Relaxed structures: CsSnI3

In CsSnI3, a fraction x of the Sn atoms was replaced by Pb. Every composition used one cell of 20 atoms with 4 of these sites, and the atoms and the lattice relaxed.

CsSnI3 (P4/mbm), relaxed in PBE (Quantum ESPRESSO):
{"group": "P4/mbm", "cell": {"a": 8.748, "c": 6.393}, "sites": [["Cs", "2d", 0, 0.5, 0], ["I", "2a", 0, 0, 0], ["I", "4h", 0.1922, 0.3078, 0.5], ["Sn", "2b", 0, 0, 0.5]]}

CsPbI3 (P4/mbm), relaxed in PBE (Quantum ESPRESSO):
{"group": "P4/mbm", "cell": {"a": 8.835, "c": 6.507}, "sites": [["Cs", "2d", 0, 0.5, 0], ["I", "2a", 0, 0, 0], ["I", "4h", 0.1834, 0.3166, 0.5], ["Pb", "2b", 0, 0, 0.5]]}
